Relaxed structures from a DFT study of interstitial Mo in BN (P63/mmc)

They can include metastable forms and reference structures, such as a clean host or a free molecule. Learned potentials proposed many of the starting structures, and made any amorphous part.

A periodic cell (B48MoN48, charge +2, net moment 2 μB), relaxed in DD-RSH-CAM:
97
Lattice="3.7508 -6.4965 6.5286 -7.5016 0 6.5286 -5.001 -8.662 0" pbc="T T T"
B -1.246 -5.055 1.637
N -3.758 -7.95 1.746
B -2.473 -7.206 1.684
N -2.5 -5.777 1.659
B -3.747 -5.043 1.696
N -3.751 -3.608 1.669
N -1.249 -3.607 1.657
B -2.507 -2.894 1.696
B 0.002 -2.915 1.676
N 0.005 -1.431 1.741
N -6.244 -7.943 1.772
B -5.006 -7.172 1.837
N -5.001 -5.755 1.756
N -2.516 -1.451 1.758
B -1.293 -0.738 1.842
B -3.704 -9.409 1.888
N 1.232 -5.041 4.737
B -3.76 -12.256 4.832
B -8.738 -7.938 4.84
B -0.019 -5.773 4.825
B -6.247 -3.622 4.838
B -4.976 -1.459 4.836
N -5.003 -11.545 4.887
N -2.501 -11.549 4.874
B -7.498 -10.109 4.908
B -5.002 -10.103 4.922
B -2.501 -10.099 4.91
N -8.753 -9.382 4.874
N -6.252 -9.384 4.915
N -3.75 -9.382 4.91
N -1.251 -9.382 4.913
B -6.249 -7.94 4.92
B -3.752 -7.937 4.93
B -1.259 -7.94 4.904
N -7.497 -7.218 4.883
N -5.001 -7.217 4.92
N -2.502 -7.218 4.913
N -0.002 -7.217 4.863
B -7.5 -5.774 4.873
B -4.999 -5.774 4.914
B -2.505 -5.774 4.912
N -6.251 -5.055 4.886
N -3.752 -5.051 4.917
N -1.255 -5.052 4.884
B -3.747 -3.612 4.905
B -1.253 -3.608 4.897
N -5.003 -2.886 4.871
N -2.501 -2.887 4.913
Mo 3.74 -6.491 6.527
N -6.251 -12.27 8.141
B -5.006 -11.544 8.149
N -5.001 -10.104 8.136
B -6.248 -9.383 8.142
B -3.753 -9.382 8.14
N -6.251 -7.939 8.14
N -3.753 -7.939 8.134
B -7.494 -7.216 8.15
B -5.001 -7.219 8.124
B -2.504 -7.218 8.134
N -7.502 -5.774 8.14
N -5.001 -5.774 8.144
N -2.501 -5.774 8.139
B -6.251 -5.058 8.144
B -3.749 -5.053 8.132
B -1.254 -5.047 8.146
B -3.777 -13.697 8.217
N -3.75 -12.27 8.183
B -7.499 -11.548 8.157
B -2.506 -11.535 8.216
N -7.499 -10.105 8.169
N -2.502 -10.102 8.168
B -8.734 -9.383 8.229
B -1.253 -9.382 8.181
N -8.75 -7.94 8.19
N -1.255 -7.939 8.171
B -0.014 -7.218 8.214
N 0 -5.774 8.18
N -6.251 -3.609 8.179
N -3.75 -3.611 8.167
B -4.992 -2.9 8.221
N -9.985 -10.115 8.316
B -7.459 -14.418 11.212
B -3.747 -7.985 11.216
B -5.049 -5.747 11.166
N -8.757 -13.726 11.312
N -6.235 -13.706 11.296
N -3.752 -9.402 11.298
N -4.995 -7.207 11.306
N -2.509 -7.213 11.283
B -6.246 -12.262 11.358
B -8.754 -12.242 11.377
N -7.504 -11.55 11.397
N -5.002 -11.548 11.385
B -7.507 -10.102 11.417
B -5.007 -10.113 11.357
N -6.253 -9.38 11.395
B -6.279 -7.951 11.369

A periodic cell (B48MoN48, charge +1, net moment 1 μB), relaxed in DD-RSH-CAM:
97
Lattice="3.7508 -6.4965 6.5286 -7.5016 0 6.5286 -5.001 -8.662 0" pbc="T T T"
B -1.246 -5.054 1.639
B -2.48 -7.207 1.681
N -5.002 -5.75 1.731
N -2.5 -5.773 1.659
B -3.75 -5.043 1.686
N -3.752 -3.607 1.663
N -1.251 -3.609 1.658
B -2.507 -2.891 1.685
B 0.001 -2.909 1.677
N -2.522 -1.453 1.731
B -3.716 -9.403 1.78
N -6.25 -7.939 1.758
N -3.752 -7.94 1.76
B -5.001 -7.178 1.781
N 0 -1.441 1.759
B -1.284 -0.739 1.779
N 1.228 -5.039 4.797
B -3.762 -12.262 4.859
N -5.006 -11.543 4.898
N -2.503 -11.548 4.882
B -7.499 -10.107 4.911
B -5.004 -10.102 4.924
B -2.503 -10.101 4.911
N -8.752 -9.382 4.882
N -6.252 -9.381 4.922
N -3.752 -9.383 4.924
N -1.252 -9.382 4.909
B -8.742 -7.937 4.855
B -6.249 -7.938 4.92
B -3.75 -7.94 4.929
B -1.255 -7.939 4.905
N -7.497 -7.217 4.888
N -4.999 -7.219 4.923
N -2.502 -7.217 4.915
N -0.002 -7.216 4.875
B -7.5 -5.775 4.879
B -5.001 -5.776 4.913
B -2.505 -5.773 4.912
B -0.014 -5.768 4.854
N -6.25 -5.056 4.89
N -3.753 -5.053 4.915
N -1.257 -5.05 4.894
B -6.249 -3.62 4.852
B -3.749 -3.612 4.905
B -1.255 -3.607 4.904
N -5.002 -2.888 4.877
N -2.503 -2.885 4.914
B -4.982 -1.455 4.851
Mo -12.498 -8.66 6.527
N -6.25 -12.271 8.14
B -5.004 -11.545 8.148
N -5 -10.104 8.139
B -6.248 -9.384 8.142
B -3.752 -9.38 8.14
N -6.251 -7.939 8.139
N -3.753 -7.938 8.13
B -7.498 -7.218 8.149
B -5.002 -7.217 8.124
B -2.504 -7.218 8.134
N -7.501 -5.775 8.144
N -5.001 -5.774 8.13
N -2.501 -5.775 8.132
B -6.25 -5.055 8.143
B -3.749 -5.054 8.13
B -1.254 -5.05 8.143
B -3.771 -13.701 8.203
N -3.751 -12.269 8.176
B -7.499 -11.549 8.15
B -2.503 -11.537 8.202
N -7.496 -10.106 8.16
N -2.503 -10.1 8.164
B -8.739 -9.388 8.199
B -1.253 -9.382 8.175
N -8.751 -7.941 8.179
N -1.256 -7.939 8.166
B -0.011 -7.22 8.199
N -0.001 -5.774 8.171
N -6.25 -3.609 8.172
N -3.747 -3.613 8.156
B -4.991 -2.894 8.194
N -9.981 -10.118 8.256
B -7.469 -14.417 11.273
N -8.753 -13.715 11.295
N -6.232 -13.703 11.323
N -3.751 -9.406 11.322
B -3.752 -7.978 11.273
N -5.001 -7.217 11.294
N -2.503 -7.217 11.296
B -5.037 -5.754 11.275
B -6.246 -12.265 11.369
B -8.754 -12.247 11.377
N -7.502 -11.547 11.396
N -5.001 -11.549 11.391
B -7.507 -10.102 11.415
B -5.003 -10.113 11.368
N -6.253 -9.383 11.394
B -6.273 -7.95 11.373

A periodic cell (B48MoN48), relaxed in DD-RSH-CAM:
97
Lattice="3.7508 -6.4965 6.5286 -7.5016 0 6.5286 -5.001 -8.662 0" pbc="T T T"
B -1.251 -5.051 1.632
B -3.724 -9.399 1.747
B -5 -7.189 1.747
B -2.49 -7.213 1.677
N -2.502 -5.773 1.653
N -5.002 -5.748 1.728
B -3.753 -5.044 1.681
N -3.756 -3.606 1.659
N -1.252 -3.607 1.652
B -2.509 -2.888 1.681
B 0.001 -2.897 1.674
N -2.524 -1.454 1.728
B -1.275 -0.735 1.748
N -6.251 -7.939 1.774
N -3.75 -7.94 1.775
N 0.001 -1.443 1.777
N 1.223 -5.036 4.8
B -3.763 -12.264 4.862
N -5.009 -11.542 4.903
N -2.504 -11.548 4.888
B -7.504 -10.103 4.915
B -5.005 -10.101 4.928
B -2.502 -10.104 4.917
N -8.754 -9.38 4.887
N -6.254 -9.381 4.934
N -3.751 -9.384 4.937
N -1.25 -9.384 4.917
B -8.745 -7.934 4.858
B -6.248 -7.939 4.922
B -3.75 -7.941 4.933
B -1.252 -7.94 4.91
N -7.495 -7.218 4.893
N -4.998 -7.22 4.934
N -2.5 -7.217 4.919
N -0.002 -7.216 4.879
B -7.498 -5.776 4.882
B -5 -5.777 4.916
B -2.504 -5.773 4.913
B -0.011 -5.767 4.856
N -6.248 -5.058 4.894
N -3.753 -5.051 4.917
N -1.259 -5.048 4.894
B -6.252 -3.618 4.854
B -3.753 -3.608 4.907
B -1.257 -3.605 4.905
N -5.003 -2.886 4.88
N -2.506 -2.883 4.918
B -4.994 -1.448 4.852
Mo -7.501 -0.005 6.527
N -6.248 -12.272 8.136
B -7.496 -11.551 8.148
B -4.999 -11.548 8.147
N -5 -10.105 8.137
B -6.248 -9.384 8.14
B -3.752 -9.38 8.138
N -6.252 -7.939 8.134
N -3.754 -7.938 8.12
B -7.5 -7.217 8.143
B -5.002 -7.216 8.121
B -2.505 -7.217 8.132
N -7.503 -5.773 8.137
N -5.002 -5.773 8.117
N -2.5 -5.774 8.12
B -6.251 -5.052 8.137
B -3.749 -5.054 8.126
B -1.25 -5.053 8.139
B -3.759 -13.709 8.202
N -3.749 -12.27 8.174
B -2.5 -11.539 8.2
N -7.493 -10.108 8.159
N -2.504 -10.099 8.16
B -8.742 -9.389 8.197
B -1.255 -9.38 8.172
N -8.751 -7.941 8.174
N -1.258 -7.938 8.161
B -0.008 -7.222 8.196
N 0 -5.775 8.167
N -6.25 -3.608 8.166
N -3.745 -3.613 8.151
B -4.991 -2.891 8.191
N -9.976 -10.119 8.253
B -7.479 -14.421 11.306
N -8.755 -13.713 11.277
N -6.23 -13.702 11.327
N -3.75 -9.409 11.326
B -3.752 -7.968 11.305
N -5.003 -7.217 11.278
N -2.502 -7.217 11.279
B -5.03 -5.758 11.307
B -8.754 -12.259 11.38
B -6.244 -12.269 11.373
N -4.997 -11.551 11.395
N -7.501 -11.549 11.402
B -7.502 -10.105 11.422
B -4.998 -10.113 11.372
N -6.25 -9.383 11.4
B -6.262 -7.944 11.376

A periodic cell (B48MoN48, charge -1, net moment 1 μB), relaxed in DD-RSH-CAM:
97
Lattice="3.7508 -6.4965 6.5286 -7.5016 0 6.5286 -5.001 -8.662 0" pbc="T T T"
B -1.256 -5.046 1.644
N -1.255 -3.601 1.642
N -2.503 -5.768 1.701
B -3.757 -5.042 1.722
N -3.76 -3.604 1.662
B -2.514 -2.882 1.659
B 0 -2.886 1.67
N -2.525 -1.453 1.676
B -1.268 -0.73 1.66
B -3.722 -9.387 1.819
N -6.243 -7.934 1.791
B -4.988 -7.194 1.821
B -2.494 -7.214 1.761
N -5.002 -5.744 1.791
N 0.008 -1.438 1.792
N -3.731 -7.93 1.957
B -8.743 -7.932 4.849
N -0.011 -7.217 4.802
B -0.008 -5.771 4.838
N 1.228 -5.048 4.822
B -3.755 -12.28 4.885
N -2.501 -11.554 4.907
N -5.003 -11.545 4.918
B -7.502 -10.098 4.919
B -4.999 -10.103 4.94
B -2.499 -10.11 4.925
N -8.752 -9.379 4.883
N -6.248 -9.381 4.944
N -1.252 -9.384 4.897
B -6.245 -7.937 4.934
B -1.25 -7.937 4.886
N -7.491 -7.215 4.899
N -2.502 -7.215 4.941
B -7.498 -5.772 4.889
B -5 -5.77 4.938
B -2.502 -5.771 4.927
N -6.249 -5.053 4.914
N -3.751 -5.045 4.937
N -1.259 -5.044 4.899
B -6.26 -3.607 4.875
B -3.757 -3.601 4.923
B -1.253 -3.602 4.916
N -5.006 -2.879 4.898
N -2.505 -2.88 4.927
B -5.006 -1.436 4.855
N -3.748 -9.382 4.96
B -3.75 -7.937 4.952
N -4.998 -7.213 4.958
Mo -12.398 -8.599 6.567
N -6.249 -12.277 8.13
B -7.5 -11.557 8.15
B -4.999 -11.554 8.144
N -5.003 -10.111 8.129
B -6.252 -9.388 8.126
B -3.756 -9.382 8.133
N -6.258 -7.946 8.101
N -3.76 -7.942 8.109
N -1.264 -7.939 8.145
B -7.505 -7.221 8.144
B -5.009 -7.218 8.129
B -2.512 -7.22 8.126
N -7.509 -5.775 8.14
N -5.008 -5.773 8.11
N -2.502 -5.777 8.113
N 0.002 -5.779 8.145
B -6.257 -5.052 8.139
B -3.754 -5.059 8.129
B -1.248 -5.059 8.129
B -3.75 -13.715 8.193
N -3.748 -12.273 8.18
B -2.498 -11.541 8.222
N -7.496 -10.114 8.157
N -2.507 -10.1 8.162
B -8.744 -9.393 8.228
B -1.258 -9.38 8.168
N -8.749 -7.945 8.209
B -0.008 -7.227 8.165
N -6.252 -3.608 8.174
N -3.748 -3.618 8.156
B -4.993 -2.89 8.214
N -9.974 -10.123 8.31
N -5.045 -7.241 11.001
N -8.754 -13.722 11.248
B -6.26 -7.947 11.203
N -2.509 -7.218 11.248
B -7.479 -14.424 11.285
N -6.222 -13.701 11.3
B -5 -10.106 11.342
N -6.259 -9.395 11.311
N -3.754 -9.4 11.34
B -3.79 -7.938 11.312
B -5.02 -5.807 11.327
B -8.753 -12.279 11.381
B -6.241 -12.272 11.354
N -7.501 -11.556 11.386
N -4.996 -11.548 11.383
B -7.502 -10.111 11.382

A periodic cell (B48MoN48, charge -2), relaxed in DD-RSH-CAM:
97
Lattice="3.7508 -6.4965 6.5286 -7.5016 0 6.5286 -5.001 -8.662 0" pbc="T T T"
B -1.274 -0.734 1.541
N -1.249 -3.605 1.629
B -2.508 -2.883 1.638
B 0.007 -2.886 1.639
N -2.531 -1.46 1.646
B -3.725 -9.395 1.734
N -6.246 -7.933 1.732
B -5 -7.19 1.743
B -2.497 -7.217 1.71
N -2.501 -5.771 1.677
B -1.245 -5.051 1.655
B -3.753 -5.042 1.693
N -3.755 -3.606 1.652
N 0.007 -1.439 1.729
N -5 -5.741 1.752
N -3.743 -7.933 1.851
N 0 -7.226 4.724
B 0.004 -5.775 4.796
N 1.247 -5.085 4.8
B -5.02 -1.425 4.845
B -3.746 -12.317 4.875
N -4.999 -11.564 4.918
N -2.499 -11.567 4.897
B -7.506 -10.099 4.927
B -4.999 -10.117 4.947
B -2.5 -10.122 4.918
N -8.754 -9.373 4.889
N -1.251 -9.39 4.876
B -8.736 -7.927 4.854
B -1.244 -7.943 4.857
N -7.485 -7.211 4.915
N -2.498 -7.22 4.932
B -7.495 -5.764 4.901
B -2.504 -5.772 4.924
N -1.257 -5.053 4.886
N -6.255 -5.034 4.926
N -3.755 -5.046 4.945
B -6.284 -3.573 4.88
B -3.765 -3.598 4.931
B -1.254 -3.611 4.916
N -5.012 -2.871 4.901
N -2.507 -2.883 4.933
N -6.248 -9.386 4.956
N -3.749 -9.391 4.96
B -6.241 -7.939 4.953
B -3.749 -7.942 4.96
N -4.996 -7.212 4.964
B -5.008 -5.764 4.954
Mo -12.432 -8.614 6.516
N -6.248 -12.274 8.142
B -7.501 -11.554 8.146
N 0.001 -5.776 8.139
B -3.751 -13.711 8.166
N -3.75 -12.268 8.179
B -5.001 -11.542 8.171
B -2.498 -11.537 8.208
N -7.499 -10.114 8.15
N -5.002 -10.105 8.213
N -2.502 -10.1 8.175
B -8.746 -9.392 8.198
B -6.256 -9.373 8.214
B -3.75 -9.364 8.242
B -1.255 -9.38 8.175
N -8.757 -7.945 8.182
N -1.258 -7.942 8.159
B -7.496 -7.229 8.224
B -2.519 -7.231 8.233
B -0.007 -7.228 8.153
N -7.503 -5.775 8.215
N -2.502 -5.777 8.202
B -6.236 -5.058 8.239
B -3.767 -5.063 8.232
B -1.255 -5.06 8.157
N -6.249 -3.607 8.174
N -3.745 -3.614 8.16
B -4.992 -2.892 8.199
N -9.974 -10.122 8.263
N -6.274 -7.953 8.306
N -3.743 -7.947 8.332
N -5.004 -5.761 8.329
B -5.012 -7.222 8.767
N -5.048 -7.243 10.43
B -6.255 -7.94 11.027
B -7.465 -14.412 11.223
N -8.739 -13.731 11.212
N -6.255 -9.377 11.24
N -2.508 -7.193 11.215
N -6.211 -13.691 11.286
B -6.234 -12.26 11.346
B -4.992 -10.091 11.312
N -3.775 -9.36 11.329
B -3.876 -7.839 11.286
B -4.984 -5.933 11.288
B -8.75 -12.293 11.36
N -7.496 -11.552 11.375
N -4.991 -11.538 11.38
B -7.497 -10.105 11.353

A periodic cell (B48MoN48, charge +4, net moment 2 μB), relaxed in DD-RSH-CAM:
97
Lattice="3.7508 -6.4965 6.5286 -7.5016 0 6.5286 -5.001 -8.662 0" pbc="T T T"
Mo -0.397 -0.23 0.287
B -2.479 -7.212 1.584
N -2.506 -5.786 1.606
B -1.244 -5.07 1.624
N -3.797 -7.969 1.681
B -3.733 -5.033 1.677
N -3.728 -3.593 1.654
N -1.242 -3.618 1.701
B -2.481 -2.891 1.715
N -4.992 -5.748 1.789
B 0.007 -2.942 1.781
N -2.44 -1.41 1.815
N -6.231 -7.94 1.947
N 0.006 -1.432 1.948
B -3.678 -9.42 1.962
B -4.989 -7.137 1.964
B -6.288 -9.405 2.521
N -6.258 -9.382 4.257
B -4.97 -10.113 4.639
B -6.248 -7.902 4.639
B -7.527 -10.125 4.658
N -5 -7.216 4.748
B -3.746 -12.246 4.84
N -4.996 -11.532 4.756
N -8.746 -9.385 4.82
N -3.75 -9.377 4.754
B -8.741 -7.939 4.822
B -3.741 -7.929 4.804
N -7.494 -7.218 4.77
B -7.495 -5.766 4.85
B -0.012 -5.768 4.826
N -1.245 -5.043 4.841
N 1.246 -5.036 4.791
B -1.245 -3.607 4.787
N -2.493 -2.878 4.778
N -2.496 -11.542 4.93
B -2.492 -10.095 4.885
N -1.248 -9.377 4.916
B -1.257 -7.936 4.885
N -2.5 -7.213 4.856
N 0.002 -7.212 4.877
B -4.992 -5.763 4.858
B -2.496 -5.768 4.867
N -6.244 -5.052 4.867
N -3.744 -5.048 4.884
B -6.234 -3.622 4.868
B -3.741 -3.613 4.874
N -4.994 -2.885 4.913
B -4.971 -1.465 4.948
N -7.501 -10.112 8.137
N -5 -10.107 8.123
B -6.25 -9.389 8.122
B -3.751 -9.383 8.139
N -8.765 -7.95 8.111
N -6.255 -7.947 8.111
N -3.746 -7.942 8.145
B -7.5 -7.227 8.108
B -5.003 -7.228 8.122
B -2.495 -7.218 8.145
N -7.506 -5.785 8.124
B -3.753 -5.063 8.149
N -6.253 -12.273 8.152
N -3.747 -12.268 8.221
B -7.503 -11.555 8.156
B -5.012 -11.543 8.158
B -2.506 -11.525 8.246
N -2.491 -10.098 8.172
B -8.733 -9.392 8.183
B -1.241 -9.376 8.177
N -1.228 -7.932 8.172
B 0.002 -7.203 8.243
N -5.004 -5.784 8.156
N -2.5 -5.779 8.164
N 0.004 -5.767 8.239
B -6.253 -5.073 8.155
B -1.262 -5.046 8.174
N -6.253 -3.618 8.225
N -3.752 -3.62 8.179
B -4.989 -2.913 8.246
B -3.789 -13.681 8.311
N -9.984 -10.121 8.315
N -3.745 -9.395 11.329
B -3.723 -7.994 11.284
B -5.033 -5.722 11.29
B -7.468 -14.419 11.45
N -6.245 -13.715 11.423
B -6.246 -12.26 11.445
N -4.998 -11.548 11.412
B -5.007 -10.116 11.38
N -6.25 -9.382 11.425
B -6.297 -7.963 11.41
N -4.985 -7.207 11.446
B -8.751 -12.235 11.536
N -7.502 -11.55 11.501
B -7.509 -10.103 11.457
N -8.764 -13.737 11.586
N -2.52 -7.22 11.559

A periodic cell (B48MoN48, charge +4, net moment 4 μB), relaxed in DD-RSH-CAM:
97
Lattice="3.7508 -6.4965 6.5286 -7.5016 0 6.5286 -5.001 -8.662 0" pbc="T T T"
B -1.244 -5.056 1.636
N -6.238 -7.948 1.734
N -3.765 -7.948 1.735
B -2.468 -7.198 1.677
N -2.501 -5.775 1.665
B -3.743 -5.041 1.719
N -3.749 -3.609 1.69
N -1.249 -3.609 1.662
B -2.505 -2.899 1.717
B -0.001 -2.924 1.67
N 0 -1.426 1.731
N -5.002 -5.762 1.797
N -2.513 -1.449 1.797
B -3.702 -9.411 1.903
B -5.002 -7.162 1.908
B -1.299 -0.749 1.906
N 1.236 -5.045 4.737
B -3.757 -12.257 4.834
B -8.739 -7.941 4.821
B -0.017 -5.776 4.827
B -6.243 -3.619 4.819
N -5.002 -11.548 4.884
N -2.502 -11.547 4.882
B -7.499 -10.11 4.902
B -5.002 -10.107 4.918
B -2.5 -10.099 4.917
N -8.752 -9.384 4.869
N -6.251 -9.381 4.896
N -3.754 -9.382 4.909
N -1.252 -9.383 4.923
B -6.253 -7.935 4.909
B -3.753 -7.938 4.931
B -1.258 -7.944 4.911
N -7.502 -7.217 4.863
N -5.002 -7.218 4.904
N -2.503 -7.217 4.919
N -0.002 -7.218 4.87
B -7.502 -5.772 4.854
B -5.003 -5.773 4.905
B -2.504 -5.772 4.912
N -6.251 -5.052 4.87
N -3.752 -5.053 4.914
N -1.253 -5.052 4.885
B -3.747 -3.613 4.902
B -1.252 -3.609 4.894
N -5.001 -2.886 4.869
N -2.501 -2.887 4.91
B -4.97 -1.462 4.85
Mo 3.749 -6.497 6.526
N -6.253 -12.269 8.144
N -5.001 -10.104 8.14
B -6.248 -9.383 8.141
B -3.751 -9.384 8.149
N -6.249 -7.939 8.135
B -7.496 -7.213 8.142
B -4.999 -7.22 8.123
B -2.5 -7.22 8.146
N -7.5 -5.774 8.13
N -5 -5.775 8.145
B -6.253 -5.057 8.136
B -3.752 -5.05 8.136
B -3.783 -13.694 8.204
N -3.751 -12.27 8.185
B -7.502 -11.547 8.159
B -5.006 -11.544 8.152
B -2.509 -11.536 8.235
N -7.5 -10.104 8.168
N -2.502 -10.103 8.184
B -8.736 -9.381 8.225
B -1.25 -9.385 8.2
N -8.751 -7.939 8.182
N -3.749 -7.939 8.151
N -1.253 -7.94 8.191
B -0.015 -7.216 8.234
N -2.501 -5.774 8.158
N 0 -5.774 8.187
B -1.253 -5.047 8.153
N -6.251 -3.608 8.172
N -3.75 -3.61 8.17
B -4.995 -2.9 8.219
N -9.989 -10.112 8.316
B -7.454 -14.408 11.148
B -3.751 -7.994 11.146
B -5.05 -5.745 11.15
N -8.752 -13.73 11.322
N -6.24 -13.707 11.258
B -6.248 -12.256 11.337
B -5.01 -10.116 11.335
N -3.751 -9.395 11.256
N -4.988 -7.209 11.317
N -2.515 -7.209 11.32
B -8.753 -12.233 11.384
N -7.504 -11.548 11.392
N -5.002 -11.548 11.364
B -7.508 -10.101 11.417
N -6.251 -9.381 11.388
B -6.285 -7.958 11.376

A periodic cell (B48MoN48, charge -1, net moment 1 μB), relaxed in r2SCAN+rVV10:
97
Lattice="3.7508 -6.4965 6.5286 -7.5016 0 6.5286 -5.001 -8.662 0" pbc="T T T"
B -3.731 -9.348 1.749
N -4.995 -5.762 1.731
B -3.751 -5.052 1.723
B -1.252 -5.049 1.669
N -3.757 -3.609 1.676
N -1.251 -3.603 1.668
B -2.51 -2.889 1.715
B 0.001 -2.88 1.67
N -6.247 -7.944 1.839
B -4.963 -7.223 1.766
N -2.494 -5.767 1.757
N -2.53 -1.459 1.794
N 0.003 -1.439 1.836
B -1.274 -0.738 1.823
B -2.49 -7.215 1.879
N -3.71 -7.917 2.095
N 1.223 -5.034 4.71
B -3.758 -12.267 4.832
B -0.007 -5.766 4.817
B -6.252 -3.619 4.821
N -2.499 -11.55 4.884
N -5.004 -11.542 4.906
B -7.503 -10.1 4.948
B -4.998 -10.1 4.945
B -2.497 -10.105 4.934
N -8.756 -9.382 4.93
N -1.245 -9.383 4.938
B -8.744 -7.934 4.903
B -6.243 -7.938 4.947
B -3.741 -7.938 4.947
B -1.242 -7.936 4.932
N -7.491 -7.218 4.922
N 0.002 -7.212 4.85
B -7.495 -5.778 4.894
B -4.996 -5.778 4.935
B -2.498 -5.772 4.949
N -6.244 -5.059 4.895
N -3.749 -5.05 4.939
N -1.255 -5.046 4.907
B -3.752 -3.607 4.923
B -1.252 -3.603 4.916
N -5.002 -2.887 4.874
N -2.502 -2.882 4.943
B -5.004 -1.446 4.867
N -6.249 -9.381 4.963
N -3.745 -9.383 4.965
N -4.993 -7.219 4.963
N -2.49 -7.213 4.981
Mo 3.627 -6.575 6.491
N -6.248 -12.278 8.119
B -7.498 -11.553 8.133
B -4.996 -11.557 8.12
N -4.998 -10.112 8.101
N -2.503 -10.108 8.129
B -6.247 -9.388 8.114
B -3.75 -9.386 8.097
N -6.252 -7.944 8.092
N -3.756 -7.943 8.074
B -5.005 -7.218 8.076
B -2.506 -7.222 8.107
N -7.501 -5.772 8.142
N -5.003 -5.773 8.068
N -2.5 -5.778 8.099
B -3.75 -5.055 8.096
B -1.247 -5.06 8.129
B -6.253 -5.047 8.105
N -6.25 -3.602 8.13
N -3.746 -3.613 8.129
B -3.745 -13.721 8.203
N -3.745 -12.277 8.15
B -2.49 -11.554 8.178
N -9.982 -10.111 8.249
N -7.493 -10.11 8.154
B -8.745 -9.387 8.227
B -1.255 -9.387 8.162
N -1.261 -7.944 8.155
B -7.502 -7.219 8.159
B -0.009 -7.228 8.221
N 0.002 -5.782 8.176
B -4.995 -2.878 8.165
N -8.74 -7.941 8.265
N -5.016 -7.227 11.05
N -8.759 -13.721 11.248
N -3.748 -9.417 11.228
B -3.761 -7.968 11.192
B -5.03 -5.77 11.194
B -4.996 -10.117 11.321
B -6.252 -7.942 11.282
N -2.509 -7.224 11.25
B -7.481 -14.426 11.402
N -6.225 -13.703 11.388
B -8.753 -12.273 11.39
B -6.242 -12.274 11.407
N -7.5 -11.554 11.429
N -4.994 -11.554 11.397
B -7.496 -10.108 11.427
N -6.247 -9.389 11.354
